HfSc3Pd2Au6 (I4mm)

HfSc3Pd2Au6 was modelled from Zr2PdAu3 (P4mm) by replacing Zr by Sc, then replacing 25% of the Sc by Hf in an ordered pattern.

Method
r2SCAN: meta-GGA DFT, gave the structure
PBEsol: plane-wave DFT, relaxed for itself
PET-OMat-S: machine-learned potential, relaxed for itself

Computing times, on virtual CPUs of a shared AMD EPYC server
Method | k-points | One run
r2SCAN | 7×7×7 | 2.7 min on 1 CPU
PBEsol | 7×7×7 | 94 s on 1 CPU
PET-OMat-S | n/a | under 1 s on 1 CPU
One run is the wall time to compute the 12-atom cell from scratch, at fixed geometry with those k-points, plus any analysis of its bands, orbitals and charges, which differs between methods.

The density of states is a broadened average over interpolated bands, and can be 20% or more from the value at the Fermi level itself.

Properties
Formation energy (eV/atom): r2SCAN gives −0.852, PBEsol gives −0.823, PET-OMat-S gives −0.810
Volume per atom (Å³): r2SCAN gives 17.93, PBEsol gives 17.49, PET-OMat-S gives 18.28
Bulk modulus (GPa): PBEsol gives 149, PET-OMat-S gives 126
Density of states within 0.4 eV of E_F (states/eV per atom): r2SCAN gives 0.37, PBEsol gives 0.39
Shear modulus (GPa): PBEsol gives 57, PET-OMat-S gives 48
Debye temperature from elasticity (K): PBEsol gives 264, PET-OMat-S gives 243

It has no band gap in r2SCAN.

Stability
At 0 K, r2SCAN finds no imaginary vibration at the zone centre.

Structure
The crystal is tetragonal (I4mm). Its primitive cell in POSCAR format:
HfSc3Pd2Au6
1.0
-3.5132 3.5132 0
-3.5132 -3.5132 0
3.5132 0 8.7149
Hf Sc Pd Au
1 3 2 6
Direct
0.0003 0.0003 0.0006
0.5005 0.5005 0.001
0.2451 0.7451 0.4901
0.7451 0.2451 0.4901
0.1638 0.1638 0.3277
0.6673 0.6673 0.3345
0.3266 0.3266 0.6532
0.8293 0.8293 0.6585
0.0813 0.5813 0.1626
0.5813 0.0813 0.1626
0.4172 0.9172 0.8343
0.9172 0.4172 0.8343